Relaxed structures: TiCo

In TiCo, one Co atom in 16 was replaced by V or W. All runs used one cell of 32 atoms, in which the atoms and the lattice relaxed.

V substituting for Co in TiCo (Pm-3m), 1 in 16, spin-polarized, relaxed in PBEsol:
{"group": "Fm-3m", "cell": {"a": 11.778}, "sites": [["Co", "4a", 0, 0, 0], ["Co", "8c", 0.25, 0.25, 0.25], ["Co", "24d", 0, 0.25, 0.25], ["Co", "24e", 0, 0, 0.2475], ["Ti", "32f", 0.1251, 0.1251, 0.1251], ["Ti", "32f", 0.1252, 0.1252, 0.3748], ["V", "4b", 0, 0, 0.5]]}

W substituting for Co in TiCo (Pm-3m), 1 in 16, spin-polarized, relaxed in PBEsol:
{"group": "Fm-3m", "cell": {"a": 11.815}, "sites": [["Co", "4a", 0, 0, 0], ["Co", "8c", 0.25, 0.25, 0.25], ["Co", "24d", 0, 0.25, 0.25], ["Co", "24e", 0, 0, 0.2469], ["Ti", "32f", 0.1247, 0.1247, 0.1247], ["Ti", "32f", 0.1267, 0.1267, 0.3733], ["W", "4b", 0, 0, 0.5]]}
